Crystal record: CoPtAs (F-43m)

This crystal was built from CoNiAs (P-62m) by relaxing it anew from a structure of space group F-43m, then replacing Ni by Pt.

r2SCAN: meta-GGA DFT (VASP), gave the structure
HSE06: hybrid DFT (VASP), at the r2SCAN geometry
PBEsol: plane-wave DFT (VASP), relaxed for itself
PET-OMat-S: machine-learned potential, relaxed for itself

Computing times, on virtual CPUs of a shared Intel Xeon server
Method | k-points | One run
r2SCAN (VASP) | 13×13×13 | not given
r2SCAN (GPAW) | 13×13×13 | 3.9 min on 2 CPUs
PBEsol (VASP) | 13×13×13 | not given
rSCAN (GPAW) | 13×13×13 | 4.3 min on 2 CPUs
MS-B86bl (VASP) | 13×13×13 | not given
HSEsol (VASP) | 10×10×10 | not given
HSE06 (VASP) | 10×10×10 | not given
RPA@PBEsol (VASP) | n/a | not given
PET-OMat-S | n/a | under 1 s on 1 CPU
PBEsol+DMFT (w2dynamics) | 18×18×18 | not given
One run is the wall time to compute the 3-atom cell from scratch, at fixed geometry with those k-points, plus any analysis of its bands, orbitals and charges, which differs between methods. HSEsol (VASP) takes its exact exchange from every second k-point along each axis. HSE06 (VASP) takes its exact exchange from every second k-point along each axis. The RPA's time for a cell covers about twenty starts of its program, on the primitive cell and several k-meshes, which count as one run. DMFT's k-points and times are for primitive cells, which can have fewer atoms, and one run covers its bands and all the iterations of its loop.

r2SCAN tends to overstate a metal's moments. The Fermi velocity is from interpolated bands, which at times puts it 10 to 20% too low. HSE06 tends to make a metal's bands too wide and its moments too large, so a GGA is often nearer to measurement. The density of states is a broadened average over interpolated bands, and can be 20% or more from the value at the Fermi level itself. The spins were started parallel, and another order may lie lower.

The crystal is cubic (F-43m). Its primitive cell in POSCAR format:
CoPtAs
1.0
0 2.8396 2.8396
2.8396 0 2.8396
2.8396 2.8396 0
Co Pt As
1 1 1
Direct
0 0 0
0.5 0.5 0.5
0.75 0.75 0.75

At 0 K, PBEsol finds no imaginary vibration at the zone centre. The RPA's numerical error is about 5 meV per atom in a crystal with a clear gap and 15 in one without (40 in a magnetic metal), or at times three times that, so it doesn't resolve smaller differences. Its formation energies count from magnetic elements whose own energies can be 0.1 to 0.2 eV per atom off. In RPA@PBEsol (VASP), at the r2SCAN geometry and so with some strain energy, this crystal's formation energy from the elements is −0.058 eV/atom.

Property | r2SCAN | HSE06 | PBEsol | PET-OMat-S
Formation energy (eV/atom) | −0.095 | n/a | −0.111 | −0.094
Spin moment per atom (μB) | 0.34 | 0.49 | 0.07 | n/a
Volume per atom (Å³) | 15.27 | n/a | 14.70 | 15.31
Bulk modulus (GPa) | 140 | n/a | 198 | 167
Density of states at E_F (states/eV per atom) | 0.56 | 0.41 | 0.72 | n/a
Shear modulus (GPa) | 41 | n/a | 20 | 26
Debye temperature from elasticity (K) | 250 | n/a | 175 | 203
Highest phonon at Γ (cm⁻¹) | n/a | n/a | 237 | 218
Mean Fermi velocity (10⁵ m/s) | 5.9 | n/a | 3.1 | n/a

It has no band gap in r2SCAN, and the states at the Fermi level are mainly Co d and Pt d. It has none in HSEsol or HSE06 either. Dynamical mean-field theory (PBEsol+DMFT in w2dynamics; U = 7.3 eV and J = 0.88 eV on Co d; a static U of 2 eV on As p) describes the paramagnet at 600 K. Such results depend on U and J, and some true Mott insulators stay metals. The paramagnet is a Fermi liquid. It has a mass enhancement of 1.7 and no large unscreened d moment.